LaPt2Cd2 (I4/mmm)

This crystal was built from LaPt2Sn2 (I4/mmm) by replacing Sn by Cd.

Method
Structure relaxed by r2SCAN in our DFT code. Relaxed separately: PBEsol (our DFT code).

Computing times, on virtual CPUs of a shared AMD EPYC server
Method | k-points | One run
r2SCAN (our DFT code) | 9×9×9 | 36 s on 1 CPU
PBEsol (our DFT code) | 9×9×9 | 30 s on 1 CPU
r2SCAN+SOC (VASP) | 9×9×9 | not given
MS-PBEl (VASP) | 9×9×9 | not given
HSE06 (our DFT code) | 7×7×7 | 33 s on 6 CPUs
One run is the wall time to compute the 5-atom cell from scratch, at fixed geometry with those k-points, plus any analysis of its bands, orbitals and charges, which differs between methods.

The cell's proportions changed by 37% as it relaxed. The plasma energy is the unscreened one, from the bands' slopes on the Fermi surface, which was sampled on a fine grid of its own, and not on the k-mesh. It is not the plasmon's energy, which is shifted by transitions between bands. Among metals that have been measured, Drude fits to optical data mostly come within 10% of such values for simple and noble metals. They are up to about 40% lower for transition metals and their compounds, and lower still for strongly correlated ones. The mean over directions is a root mean square. Spin-orbit coupling can matter with Pt: in tests on metals with 5d elements, it lowered the plasma energy by 5% typically and 17% at most. The resistivity is only the part that phonons cause in a perfect, ordered crystal, by the Boltzmann equation with harmonic phonons and no thermal expansion. In tests, half of 74 compounds measured 1.1 to 2 times r2SCAN's value, or 1.2 to 2.1 times PBEsol's, in part from their defects. A quarter measured more, carbides often several times as much, and a few about a third less than was computed. Spin-orbit coupling is left out, and can matter with Pt: in tests with Ta, W, Re, Ir and Pt, leaving it out put the resistivity 4 to 36% low. The mean over directions is the inverse of the mean conductivity, and is near a polycrystal's value.

Structure
The crystal is tetragonal (I4/mmm). Its primitive cell in fractional coordinates:
a, b, c = 4.111, 4.111, 7.119 Å; α, β, γ = 106.78°, 106.78°, 90°
Cd 0.75 0.25 0.5
Cd 0.25 0.75 0.5
La 0 0 0
Pt 0.6016 0.6016 0.2032
Pt 0.3984 0.3984 0.7968

Stability
At 0 K, r2SCAN finds no imaginary vibration in a supercell of 135 atoms.

Properties
Property | Method and value
Formation energy (eV/atom) | r2SCAN gives −0.793, PBEsol gives −0.666
Volume per atom (Å³) | r2SCAN gives 21.97, PBEsol gives 21.31
Resistivity from phonons at 300 K (mean over directions), in μΩ cm | r2SCAN gives 21.2, PBEsol gives 20.5
Drude plasma energy (mean over directions), in eV | r2SCAN gives 4.77, PBEsol gives 4.68

It has no band gap in r2SCAN. It has none in HSE06 either.